Relaxed structures: ScInN2

In ScInN2, every In atom was replaced by Al or Ga. Each began in the structure of ScInN2, and the atoms and the lattice relaxed within its symmetry.

ScInN2 (R3m), relaxed in PBE (VASP):
{"group": "R3m", "cell": {"a": 3.526, "c": 17.091}, "sites": [["In", "3a", 0, 0, 0.0007], ["N", "3a", 0, 0, 0.1292], ["N", "3a", 0, 0, 0.6214], ["Sc", "3a", 0, 0, 0.4987]]}

ScAlN2 (R3m), relaxed in PBE (VASP):
{"group": "R3m", "cell": {"a": 3.277, "c": 16.324}, "sites": [["Al", "3a", 0, 0, 0.0012], ["N", "3a", 0, 0, 0.1178], ["N", "3a", 0, 0, 0.6312], ["Sc", "3a", 0, 0, 0.4997]]}

ScGaN2 (R3m), relaxed in PBE (VASP):
{"group": "R3m", "cell": {"a": 3.343, "c": 16.437}, "sites": [["Ga", "3a", 0, 0, 0.0011], ["N", "3a", 0, 0, 0.1211], ["N", "3a", 0, 0, 0.6288], ["Sc", "3a", 0, 0, 0.499]]}

ScGaN2 (R3m), relaxed in r2SCAN (VASP):
{"group": "R3m", "cell": {"a": 3.321, "c": 16.341}, "sites": [["Ga", "3a", 0, 0, 0.0011], ["N", "3a", 0, 0, 0.1205], ["N", "3a", 0, 0, 0.6293], ["Sc", "3a", 0, 0, 0.4991]]}

ScGaN2 (R3m), held on the lattice of ScInN2, relaxed in PBE (VASP):
{"group": "R3m", "cell": {"a": 3.526, "c": 17.091}, "sites": [["Ga", "3a", 0, 0, 0.998], ["N", "3a", 0, 0, 0.3723], ["N", "3a", 0, 0, 0.8776], ["Sc", "3a", 0, 0, 0.5021]]}

ScGaN2 (R3m), held on the lattice of ScInN2, relaxed in r2SCAN (VASP):
{"group": "R3m", "cell": {"a": 3.506, "c": 16.985}, "sites": [["Ga", "3a", 0, 0, 0.002], ["N", "3a", 0, 0, 0.1216], ["N", "3a", 0, 0, 0.6285], ["Sc", "3a", 0, 0, 0.4979]]}
